Relaxed structures from a DFT study of Sn on Cd's site in CdS (P63mc)

They can include metastable forms and reference structures, such as a clean host or a free molecule. Learned potentials proposed many of the starting structures, and made any amorphous part.

A periodic cell (Cd23S24Sn, charge +2), relaxed in r2SCAN+rVV10:
48
Lattice="8.2872 0 -6.7361 -4.1436 7.1769 -6.7361 4.1436 7.1769 6.7361" pbc="T T T"
Cd 2.027 8.334 -10.115
S 4.127 4.78 -7.576
S 2.061 8.371 -7.6
S 6.2 8.363 -7.601
Cd 4.088 2.434 -6.696
Cd 2.06 5.983 -6.728
Cd 6.138 6.003 -6.724
Cd 4.132 9.56 -6.728
Cd 8.267 9.554 -6.727
Cd 6.217 13.076 -6.73
S 8.297 2.398 -4.328
S 4.152 2.414 -4.176
S -2.078 5.975 -4.177
S 2.07 6.001 -4.191
S 6.213 5.987 -4.215
S 0.012 9.583 -4.22
S 4.151 9.575 -4.205
S 8.287 9.563 -4.19
S 6.23 13.158 -4.221
Cd 0.017 4.778 -3.451
Cd 4.139 4.817 -3.37
Cd 8.282 4.857 -3.379
Cd -1.993 8.351 -3.379
Cd 2.087 8.392 -3.367
Cd 6.21 8.379 -3.365
Cd 8.278 11.946 -3.369
Cd 0.038 11.962 -3.371
Cd 4.164 11.956 -3.37
S 8.284 4.774 -0.864
S 1.966 1.236 -0.801
S -0.006 4.67 -0.798
S 4.141 4.786 -0.841
S 2.041 8.349 -0.829
S 6.236 8.361 -0.828
S 10.449 8.427 -0.799
S -0.005 11.945 -0.843
S 4.129 11.981 -0.832
Cd 4.134 9.561 -0.055
Sn -0.005 2.387 -0.011
Cd 4.192 2.43 0.007
Cd 2.131 5.996 0.041
Cd 6.22 5.971 0.006
Cd 2.048 13.077 0.039
S 6.241 5.984 2.543
S 4.152 9.573 2.51
S 2.093 5.977 2.562
Cd 2.084 8.39 3.281
Cd 6.213 8.373 3.281

A periodic cell (Cd23S24Sn), relaxed in r2SCAN+rVV10:
48
Lattice="8.2872 0 -6.7361 -4.1436 7.1769 -6.7361 4.1436 7.1769 6.7361" pbc="T T T"
Cd 4.163 4.805 -10.122
S 4.147 4.777 -7.589
S 2.074 8.347 -7.578
S 6.214 8.388 -7.569
Sn 8.239 2.371 -6.791
Cd 2.072 5.963 -6.755
Cd 4.132 9.552 -6.779
Cd 6.188 6.007 -6.74
Cd 0.046 9.574 -6.726
Cd 6.173 13.087 -6.735
S 4.169 2.411 -4.249
S -2.068 5.995 -4.244
S 2.11 5.997 -4.228
S 6.239 5.995 -4.211
S 0.024 9.574 -4.2
S 4.159 9.581 -4.236
S 8.279 9.594 -4.227
S 6.225 13.167 -4.207
S 8.313 2.4 -4.058
Cd 6.208 1.199 -3.366
Cd 0.02 4.827 -3.436
Cd 4.176 4.789 -3.393
Cd 8.313 4.823 -3.351
Cd -2.025 8.361 -3.354
Cd 2.108 8.386 -3.391
Cd 6.22 8.388 -3.391
Cd 4.156 11.961 -3.392
S 2.22 1.122 -0.903
S 4.13 4.768 -0.86
S 0 4.957 -0.921
S 10.136 8.233 -0.937
S 2.07 8.404 -0.855
S 6.144 8.352 -0.856
S 4.163 11.93 -0.854
S 8.236 4.761 -0.829
S -0.014 11.964 -0.846
Cd 2.099 6.02 -0.038
Cd 6.182 5.974 -0.009
Cd -0.004 9.571 -0.018
Cd 4.122 9.568 0.021
Cd 8.202 9.559 -0.045
Cd 2.089 13.111 -0.04
S 2.092 5.969 2.489
S 6.222 5.976 2.519
S 4.151 9.576 2.56
Cd 2.047 8.36 3.296
Cd 6.262 8.373 3.314
Cd 4.152 4.789 3.359

A periodic cell (Cd23S24Sn, charge +1, atomic moments summing to 0.7 μB), relaxed in r2SCAN+rVV10:
48
Lattice="8.2872 0 -6.7361 -4.1436 7.1769 -6.7361 4.1436 7.1769 6.7361" pbc="T T T"
Cd 4.149 4.784 -10.099
Cd 2.038 8.349 -10.08
S 4.134 4.778 -7.568
S 2.065 8.361 -7.562
S 6.209 8.374 -7.56
Sn 8.277 2.386 -6.732
Cd 2.062 5.968 -6.729
Cd 6.162 5.999 -6.714
Cd 0.036 9.588 -6.716
Cd 4.133 9.56 -6.733
Cd 8.282 9.561 -6.725
Cd 6.208 13.094 -6.718
S 4.158 2.406 -4.2
S -2.075 5.984 -4.203
S 2.085 5.993 -4.197
S 6.221 5.985 -4.194
S 0.012 9.576 -4.196
S 4.154 9.575 -4.202
S 8.288 9.576 -4.193
S 6.227 13.161 -4.198
S 8.301 2.395 -4.137
Cd 0.012 4.794 -3.438
Cd 4.149 4.797 -3.368
Cd 2.091 8.384 -3.374
Cd 6.218 8.38 -3.373
Cd 0.018 11.964 -3.367
Cd 4.156 11.96 -3.376
Cd 8.295 4.841 -3.34
Cd -2.008 8.348 -3.341
S 2.101 1.17 -0.855
S -0.009 4.824 -0.858
S 10.312 8.339 -0.854
S 4.133 4.777 -0.836
S 8.27 4.776 -0.822
S 2.057 8.373 -0.838
S 6.202 8.356 -0.836
S -0.009 11.95 -0.835
S 4.146 11.954 -0.838
Cd 2.106 6.006 0.01
Cd 6.199 5.974 0.006
Cd 4.134 9.56 -0.023
Cd 8.229 9.581 0.008
Cd 2.067 13.094 0.006
S 2.086 5.974 2.537
S 6.226 5.978 2.538
S 4.152 9.574 2.527
Cd 2.075 8.376 3.301
Cd 6.228 8.372 3.298

A periodic cell (Cd47S48Sn, charge +2), relaxed in r2SCAN+rVV10:
96
Lattice="0 0 13.4722 12.4308 7.1769 0 0 14.3539 0" pbc="T T T"
Cd 4.209 2.442 0.021
Cd 2.151 6.007 0.034
Cd 6.221 5.982 0.004
Cd 8.222 9.619 0.035
Cd 2.052 13.066 0.035
Cd 6.203 13.158 0.004
Cd 10.274 13.183 0.024
Cd 12.43 16.73 0.004
Cd 10.369 20.243 0.023
S 0.006 2.391 2.417
S 4.156 2.411 2.532
S 2.093 5.976 2.542
S 6.229 5.987 2.53
S 0.006 9.56 2.53
S 4.15 9.569 2.517
S 8.292 9.585 2.542
S 2.064 13.148 2.542
S 6.212 13.161 2.531
S 10.347 13.152 2.534
S 8.294 16.746 2.513
S 10.377 20.321 2.532
Cd 4.177 4.799 3.395
Cd 0.002 4.872 3.372
Cd 10.294 8.326 3.373
Cd 2.084 8.389 3.376
Cd 6.206 8.373 3.375
Cd 0.003 11.932 3.395
Cd 4.157 11.948 3.376
Cd 8.266 11.977 3.396
Cd 2.159 15.511 3.372
Cd 6.238 15.549 3.371
Cd 10.358 15.564 3.372
Cd 8.284 19.125 3.372
S 2.069 1.202 5.884
S 0.004 4.777 5.884
S 4.148 4.784 5.917
S 2.077 8.373 5.902
S 6.22 8.376 5.902
S 10.372 8.378 5.885
S 0.002 11.962 5.918
S 4.144 11.962 5.902
S 8.292 11.963 5.919
S 10.362 15.546 5.899
S 6.218 15.551 5.898
S 8.294 19.14 5.899
Cd 0.005 2.393 6.711
Cd 2.079 5.987 6.721
Cd 6.225 5.984 6.724
Cd 0.003 9.563 6.724
Cd 4.148 9.57 6.731
Cd 8.286 9.569 6.722
Cd 2.078 13.154 6.722
Cd 6.214 13.161 6.725
Cd 10.361 13.163 6.727
Cd 4.156 16.746 6.725
Cd 8.291 16.747 6.722
Cd 10.359 20.331 6.726
S 0.008 2.393 9.263
S 2.081 5.984 9.271
S 6.227 5.986 9.259
S 10.364 5.982 9.275
S 0.006 9.561 9.26
S 4.15 9.569 9.27
S 8.291 9.57 9.272
S 2.078 13.155 9.272
S 6.214 13.16 9.26
S 10.366 13.156 9.276
S 4.152 16.747 9.274
S 8.294 16.746 9.262
Cd 0.012 4.792 10.002
Cd 10.359 8.375 10
Cd 2.085 15.544 10
Cd 4.165 4.794 10.063
Cd 2.079 8.384 10.084
Cd 6.212 8.37 10.084
Cd 0.004 11.945 10.061
Cd 4.156 11.955 10.084
Cd 8.278 11.97 10.063
Cd 6.233 15.546 10.078
Cd 10.363 15.559 10.078
Cd 8.284 19.131 10.076
S 4.148 4.786 12.607
S 8.29 4.795 12.621
S 2.062 8.354 12.627
S 6.234 8.369 12.627
S 4.13 11.974 12.627
S 8.275 11.96 12.608
S 6.197 15.544 12.622
S 10.368 15.53 12.622
S 12.428 19.124 12.607
S 1.983 1.24 12.666
S 0.001 4.68 12.668
S 10.446 8.42 12.666
Sn 0 2.388 13.458
Cd 4.144 9.566 13.458
Cd 8.287 16.742 13.454

A periodic cell (Cd47S48Sn), relaxed in r2SCAN+rVV10:
96
Lattice="0 0 13.4722 12.4308 7.1769 0 0 14.3539 0" pbc="T T T"
Cd 4.124 9.572 0.003
Cd 10.325 13.197 0.006
Cd 4.201 16.74 0.011
Cd 8.279 16.725 0.01
Cd 10.308 20.257 0.006
S 2.075 5.985 2.529
S 6.221 5.982 2.526
S 10.361 5.986 2.536
S 0.001 9.574 2.529
S 4.148 9.573 2.534
S 8.296 9.565 2.522
S 2.076 13.163 2.527
S 6.222 13.155 2.53
S 10.368 13.153 2.537
S 4.153 16.744 2.542
S 8.296 16.745 2.542
S 0.018 2.399 2.686
Cd 0.013 4.819 3.412
Cd 4.148 4.791 3.359
Cd 8.287 4.783 3.364
Cd 2.073 8.381 3.355
Cd 6.219 8.375 3.353
Cd 10.345 8.369 3.401
Cd 0.007 11.966 3.359
Cd 4.147 11.964 3.356
Cd 8.292 11.954 3.356
Cd 2.107 15.532 3.412
Cd 6.23 15.543 3.366
Cd 10.367 15.55 3.363
S 0.005 4.799 5.946
S 4.147 4.789 5.892
S 2.07 8.383 5.888
S 6.211 8.371 5.887
S 10.351 8.371 5.938
S 0.008 11.961 5.891
S 4.15 11.965 5.89
S 8.287 11.964 5.888
S 2.088 15.544 5.947
S 6.226 15.544 5.899
S 10.363 15.557 5.896
S 8.282 19.133 5.897
Cd 0.003 2.392 6.75
Cd 2.088 5.998 6.726
Cd 6.217 5.983 6.723
Cd 0.001 9.574 6.728
Cd 4.144 9.573 6.715
Cd 8.273 9.576 6.719
Cd 2.078 13.144 6.733
Cd 6.22 13.154 6.729
Cd 10.348 13.168 6.725
Cd 8.292 16.745 6.732
Cd 4.165 16.753 6.725
Cd 10.36 20.32 6.715
S 4.143 9.575 9.249
S 8.266 9.587 9.248
S 10.363 20.307 9.242
S 0 2.391 9.297
S 4.166 2.407 9.256
S 2.099 5.992 9.258
S 6.224 5.982 9.258
S 2.067 13.142 9.265
S 6.217 13.16 9.264
S 10.34 13.165 9.255
S 8.291 16.744 9.266
S 12.429 16.747 9.263
Cd 0.005 4.822 10.047
Cd 10.325 8.351 10.034
Cd 4.157 4.79 10.103
Cd 2.073 8.385 10.089
Cd 6.208 8.373 10.083
Cd 4.148 11.961 10.088
Cd 8.284 11.966 10.102
Cd 2.107 15.541 10.058
Cd 6.223 15.548 10.101
Cd 10.361 15.552 10.099
Cd 8.289 19.135 10.096
Cd 12.428 19.134 10.104
S 10.131 8.236 12.546
S 4.128 4.772 12.642
S -0.001 4.965 12.576
S 2.063 8.416 12.622
S 6.147 8.352 12.618
S 4.165 11.938 12.623
S 8.29 11.95 12.642
S 2.219 15.465 12.587
S 6.243 15.523 12.632
S 10.345 15.574 12.632
S 8.241 19.087 12.629
S 12.421 19.143 12.644
Sn 12.382 9.546 13.419
Cd 2.099 6.037 13.463
Cd 6.204 5.971 13.463
Cd 8.195 9.558 13.457
Cd 2.092 13.103 13.462
Cd 6.215 13.145 13.467
Cd 12.417 16.748 13.467

A periodic cell (Cd47S48Sn, charge +1, atomic moments summing to 0.7 μB), relaxed in r2SCAN+rVV10:
96
Lattice="0 0 13.4722 12.4308 7.1769 0 0 14.3539 0" pbc="T T T"
Cd 2.108 6.013 0.006
Cd 8.226 9.582 0.006
Cd 2.07 13.095 0.006
Cd 10.304 13.182 0.011
Cd 4.187 16.762 0.009
Cd 10.345 20.271 0.01
S 4.144 2.396 2.531
S 2.074 5.975 2.528
S 6.224 5.984 2.527
S 0.001 9.564 2.528
S 4.147 9.569 2.525
S 8.297 9.57 2.527
S 10.359 13.149 2.531
S 2.067 13.161 2.527
S 6.213 13.159 2.529
S 8.291 16.746 2.527
S 10.367 20.337 2.53
S 0.007 2.393 2.574
Cd 0.003 4.84 3.394
Cd 4.156 4.793 3.37
Cd 10.319 8.347 3.391
Cd 2.075 8.381 3.366
Cd 6.212 8.372 3.367
Cd 0.003 11.951 3.372
Cd 4.148 11.956 3.366
Cd 8.277 11.962 3.372
Cd 2.126 15.521 3.394
Cd 6.228 15.546 3.369
Cd 10.359 15.555 3.369
Cd 8.285 19.133 3.369
S 0.002 4.786 5.913
S 4.144 4.785 5.9
S 8.286 4.784 5.901
S 2.07 8.377 5.898
S 6.215 8.371 5.899
S 10.361 8.374 5.912
S 0.001 11.963 5.902
S 4.146 11.963 5.898
S 8.288 11.96 5.902
S 2.076 15.55 5.913
S 6.219 15.547 5.901
S 10.36 15.552 5.901
Cd 0.003 2.392 6.724
Cd 2.083 5.991 6.728
Cd 6.218 5.981 6.73
Cd 0 9.569 6.73
Cd 4.144 9.57 6.726
Cd 8.277 9.572 6.728
Cd 2.075 13.146 6.729
Cd 6.215 13.157 6.731
Cd 10.35 13.165 6.73
Cd 8.289 16.746 6.732
Cd 4.159 16.751 6.729
Cd 10.358 20.324 6.728
S 0.004 2.393 9.279
S 4.154 2.399 9.273
S 2.085 5.985 9.272
S 6.226 5.983 9.266
S -0.001 9.561 9.266
S 4.145 9.57 9.262
S 8.283 9.575 9.272
S 2.069 13.149 9.273
S 6.211 13.161 9.267
S 10.351 13.158 9.272
S 8.29 16.745 9.268
S 10.363 20.327 9.27
Cd 0.004 4.805 10.025
Cd 10.347 8.366 10.025
Cd 2.092 15.542 10.026
Cd 4.159 4.792 10.089
Cd 2.075 8.382 10.087
Cd 6.21 8.371 10.085
Cd -0.001 11.948 10.085
Cd 4.149 11.957 10.086
Cd 8.277 11.967 10.087
Cd 6.224 15.548 10.092
Cd 10.358 15.553 10.091
Cd 8.286 19.133 10.089
S 4.128 4.776 12.628
S 8.274 4.78 12.628
S 10.317 8.345 12.611
S 2.059 8.377 12.626
S 6.206 8.36 12.625
S 4.142 11.96 12.626
S 8.284 11.951 12.628
S 12.424 11.997 12.614
S 2.097 15.526 12.615
S 6.21 15.539 12.63
S 10.355 15.544 12.63
S 12.423 19.139 12.626
Cd 6.209 5.974 13.469
Cd 4.137 9.566 13.465
Sn 12.423 9.565 13.461
Cd 6.207 13.154 13.47
Cd 8.281 16.74 13.467
Cd 12.421 16.738 13.47

A periodic cell (Cd23S24Sn, charge +2), relaxed in HSE06:
48
Lattice="8.2872 0 -6.7361 -4.1436 7.1769 -6.7361 4.1436 7.1769 6.7361" pbc="T T T"
Cd 2.016 8.327 -10.112
S 4.122 4.782 -7.577
S 2.062 8.371 -7.599
S 6.202 8.365 -7.599
Cd 4.075 2.441 -6.694
Cd 2.058 5.983 -6.726
Cd 6.128 6.008 -6.722
Cd 4.133 9.56 -6.724
Cd 8.271 9.552 -6.726
Cd 6.219 13.065 -6.725
S 8.295 2.397 -4.323
S 4.146 2.413 -4.176
S -2.074 5.973 -4.177
S 2.071 5.999 -4.191
S 6.209 5.99 -4.214
S 0.016 9.583 -4.216
S 4.151 9.575 -4.201
S 8.286 9.562 -4.19
S 6.227 13.152 -4.217
Cd 0.019 4.775 -3.462
Cd 4.139 4.816 -3.37
Cd 8.28 4.869 -3.377
Cd -1.984 8.347 -3.376
Cd 2.088 8.389 -3.366
Cd 6.21 8.38 -3.365
Cd 8.279 11.945 -3.369
Cd 0.037 11.963 -3.372
Cd 4.159 11.955 -3.367
S 8.285 4.775 -0.863
S 1.977 1.232 -0.804
S -0.004 4.681 -0.801
S 4.146 4.79 -0.841
S 2.045 8.35 -0.83
S 6.233 8.362 -0.829
S 10.439 8.423 -0.801
S -0.004 11.941 -0.843
S 4.131 11.977 -0.831
Cd 4.135 9.561 -0.055
Sn -0.003 2.388 -0.019
Cd 4.202 2.438 0.01
Cd 2.143 6.003 0.043
Cd 6.221 5.975 0.007
Cd 2.049 13.065 0.042
S 6.238 5.985 2.543
S 4.152 9.573 2.506
S 2.093 5.981 2.562
Cd 2.085 8.394 3.271
Cd 6.209 8.373 3.271

A periodic cell (Cd23S24Sn, charge +1, net moment 1 μB), relaxed in HSE06:
48
Lattice="8.2872 0 -6.7361 -4.1436 7.1769 -6.7361 4.1436 7.1769 6.7361" pbc="T T T"
Cd 4.148 4.784 -10.1
Cd 2.042 8.352 -10.083
S 4.14 4.777 -7.568
S 2.066 8.362 -7.565
S 6.21 8.372 -7.562
Sn 8.278 2.386 -6.74
Cd 2.066 5.971 -6.731
Cd 6.166 6 -6.716
Cd 0.035 9.585 -6.718
Cd 4.134 9.56 -6.735
Cd 8.281 9.564 -6.728
Cd 6.205 13.097 -6.718
S 4.159 2.404 -4.202
S 8.299 2.395 -4.166
S -2.074 5.986 -4.202
S 2.084 5.991 -4.198
S 6.223 5.982 -4.196
S 0.008 9.574 -4.198
S 4.152 9.574 -4.203
S 8.288 9.575 -4.195
S 6.227 13.163 -4.198
Cd 0.012 4.795 -3.433
Cd 4.149 4.796 -3.367
Cd 2.088 8.383 -3.371
Cd 6.217 8.378 -3.371
Cd 0.016 11.963 -3.366
Cd 4.156 11.96 -3.373
Cd 8.293 4.835 -3.344
Cd -2.015 8.352 -3.344
S 2.086 1.18 -0.847
S -0.009 4.806 -0.85
S 4.133 4.775 -0.834
S 8.271 4.776 -0.826
S 10.327 8.348 -0.849
S 2.058 8.372 -0.832
S 6.204 8.357 -0.833
S -0.008 11.956 -0.833
S 4.145 11.957 -0.834
Cd 2.104 6.002 0.008
Cd 6.202 5.972 0.005
Cd 4.135 9.562 -0.018
Cd 8.233 9.58 0.007
Cd 2.068 13.1 0.007
S 2.083 5.974 2.535
S 6.224 5.979 2.54
S 4.151 9.573 2.535
Cd 2.074 8.374 3.305
Cd 6.229 8.373 3.304

A periodic cell (Cd23S24Sn), relaxed in HSE06:
48
Lattice="8.2872 0 -6.7361 -4.1436 7.1769 -6.7361 4.1436 7.1769 6.7361" pbc="T T T"
Cd 4.163 4.805 -10.122
S 4.147 4.777 -7.589
S 2.074 8.347 -7.578
S 6.214 8.388 -7.569
Sn 8.239 2.371 -6.791
Cd 2.072 5.963 -6.755
Cd 4.132 9.552 -6.779
Cd 6.188 6.007 -6.74
Cd 0.046 9.574 -6.726
Cd 6.173 13.087 -6.735
S 4.169 2.411 -4.249
S -2.068 5.995 -4.244
S 2.11 5.997 -4.228
S 6.239 5.995 -4.211
S 0.024 9.574 -4.2
S 4.159 9.581 -4.236
S 8.279 9.594 -4.227
S 6.225 13.167 -4.207
S 8.313 2.4 -4.058
Cd 6.208 1.199 -3.366
Cd 0.02 4.827 -3.436
Cd 4.176 4.789 -3.393
Cd 8.313 4.823 -3.351
Cd -2.025 8.361 -3.354
Cd 2.108 8.386 -3.391
Cd 6.22 8.388 -3.391
Cd 4.156 11.961 -3.392
S 2.22 1.122 -0.903
S 4.13 4.768 -0.86
S 0 4.957 -0.921
S 10.136 8.233 -0.937
S 2.07 8.404 -0.855
S 6.144 8.352 -0.856
S 4.163 11.93 -0.854
S 8.236 4.761 -0.829
S -0.014 11.964 -0.846
Cd 2.099 6.02 -0.038
Cd 6.182 5.974 -0.009
Cd -0.004 9.571 -0.018
Cd 4.122 9.568 0.021
Cd 8.202 9.559 -0.045
Cd 2.089 13.111 -0.04
S 2.092 5.969 2.489
S 6.222 5.976 2.519
S 4.151 9.576 2.56
Cd 2.047 8.36 3.296
Cd 6.262 8.373 3.314
Cd 4.152 4.789 3.359

A periodic cell (Cd23S24Sn, charge +2), relaxed in DD-RSH-CAM:
48
Lattice="8.2872 0 -6.7361 -4.1436 7.1769 -6.7361 4.1436 7.1769 6.7361" pbc="T T T"
Cd 2.027 8.334 -10.115
S 4.127 4.78 -7.576
S 2.061 8.371 -7.6
S 6.2 8.363 -7.601
Cd 4.088 2.434 -6.696
Cd 2.06 5.983 -6.728
Cd 6.138 6.003 -6.724
Cd 4.132 9.56 -6.728
Cd 8.267 9.554 -6.727
Cd 6.217 13.076 -6.73
S 8.297 2.398 -4.328
S 4.152 2.414 -4.176
S -2.078 5.975 -4.177
S 2.07 6.001 -4.191
S 6.213 5.987 -4.215
S 0.012 9.583 -4.22
S 4.151 9.575 -4.205
S 8.287 9.563 -4.19
S 6.23 13.158 -4.221
Cd 0.017 4.778 -3.451
Cd 4.139 4.817 -3.37
Cd 8.282 4.857 -3.379
Cd -1.993 8.351 -3.379
Cd 2.087 8.392 -3.367
Cd 6.21 8.379 -3.365
Cd 8.278 11.946 -3.369
Cd 0.038 11.962 -3.371
Cd 4.164 11.956 -3.37
S 8.284 4.774 -0.864
S 1.966 1.236 -0.801
S -0.006 4.67 -0.798
S 4.141 4.786 -0.841
S 2.041 8.349 -0.829
S 6.236 8.361 -0.828
S 10.449 8.427 -0.799
S -0.005 11.945 -0.843
S 4.129 11.981 -0.832
Cd 4.134 9.561 -0.055
Sn -0.005 2.387 -0.011
Cd 4.192 2.43 0.007
Cd 2.131 5.996 0.041
Cd 6.22 5.971 0.006
Cd 2.048 13.077 0.039
S 6.241 5.984 2.543
S 4.152 9.573 2.51
S 2.093 5.977 2.562
Cd 2.084 8.39 3.281
Cd 6.213 8.373 3.281

A periodic cell (Cd23S24Sn, charge +1, net moment 1 μB), relaxed in DD-RSH-CAM:
48
Lattice="8.2872 0 -6.7361 -4.1436 7.1769 -6.7361 4.1436 7.1769 6.7361" pbc="T T T"
Cd 4.148 4.784 -10.1
Cd 2.045 8.354 -10.085
S 4.141 4.776 -7.567
S 2.065 8.363 -7.565
S 6.21 8.371 -7.563
Sn 8.278 2.386 -6.74
Cd 2.067 5.971 -6.732
Cd 6.17 5.997 -6.717
Cd 0.032 9.584 -6.719
Cd 4.134 9.56 -6.735
Cd 8.28 9.565 -6.728
Cd 6.206 13.101 -6.719
S 4.16 2.404 -4.202
S 8.3 2.395 -4.182
S -2.074 5.987 -4.202
S 2.083 5.991 -4.197
S 6.224 5.98 -4.197
S 0.006 9.574 -4.199
S 4.152 9.574 -4.203
S 8.289 9.575 -4.194
S 6.228 13.165 -4.199
Cd 0.011 4.794 -3.43
Cd 4.149 4.795 -3.368
Cd 2.087 8.383 -3.371
Cd 6.217 8.378 -3.371
Cd 0.015 11.962 -3.366
Cd 4.156 11.96 -3.373
Cd 8.294 4.832 -3.346
Cd -2.018 8.354 -3.346
S 2.072 1.188 -0.842
S -0.009 4.79 -0.845
S 4.132 4.774 -0.834
S 8.272 4.777 -0.826
S 2.058 8.371 -0.831
S 6.205 8.357 -0.832
S 10.341 8.355 -0.844
S -0.008 11.957 -0.833
S 4.144 11.958 -0.833
Cd 2.101 5.999 0.008
Cd 6.201 5.971 0.005
Cd 4.135 9.562 -0.018
Cd 8.238 9.579 0.006
Cd 2.068 13.104 0.006
S 2.082 5.973 2.535
S 6.224 5.979 2.541
S 4.151 9.573 2.537
Cd 2.074 8.374 3.307
Cd 6.229 8.374 3.307

A periodic cell (Cd23S24Sn), relaxed in DD-RSH-CAM:
48
Lattice="8.2872 0 -6.7361 -4.1436 7.1769 -6.7361 4.1436 7.1769 6.7361" pbc="T T T"
Cd 4.163 4.805 -10.122
S 4.147 4.777 -7.589
S 2.074 8.347 -7.578
S 6.214 8.388 -7.569
Sn 8.239 2.371 -6.791
Cd 2.072 5.963 -6.755
Cd 4.132 9.552 -6.779
Cd 6.188 6.007 -6.74
Cd 0.046 9.574 -6.726
Cd 6.173 13.087 -6.735
S 4.169 2.411 -4.249
S -2.068 5.995 -4.244
S 2.11 5.997 -4.228
S 6.239 5.995 -4.211
S 0.024 9.574 -4.2
S 4.159 9.581 -4.236
S 8.279 9.594 -4.227
S 6.225 13.167 -4.207
S 8.313 2.4 -4.058
Cd 6.208 1.199 -3.366
Cd 0.02 4.827 -3.436
Cd 4.176 4.789 -3.393
Cd 8.313 4.823 -3.351
Cd -2.025 8.361 -3.354
Cd 2.108 8.386 -3.391
Cd 6.22 8.388 -3.391
Cd 4.156 11.961 -3.392
S 2.22 1.122 -0.903
S 4.13 4.768 -0.86
S 0 4.957 -0.921
S 10.136 8.233 -0.937
S 2.07 8.404 -0.855
S 6.144 8.352 -0.856
S 4.163 11.93 -0.854
S 8.236 4.761 -0.829
S -0.014 11.964 -0.846
Cd 2.099 6.02 -0.038
Cd 6.182 5.974 -0.009
Cd -0.004 9.571 -0.018
Cd 4.122 9.568 0.021
Cd 8.202 9.559 -0.045
Cd 2.089 13.111 -0.04
S 2.092 5.969 2.489
S 6.222 5.976 2.519
S 4.151 9.576 2.56
Cd 2.047 8.36 3.296
Cd 6.262 8.373 3.314
Cd 4.152 4.789 3.359
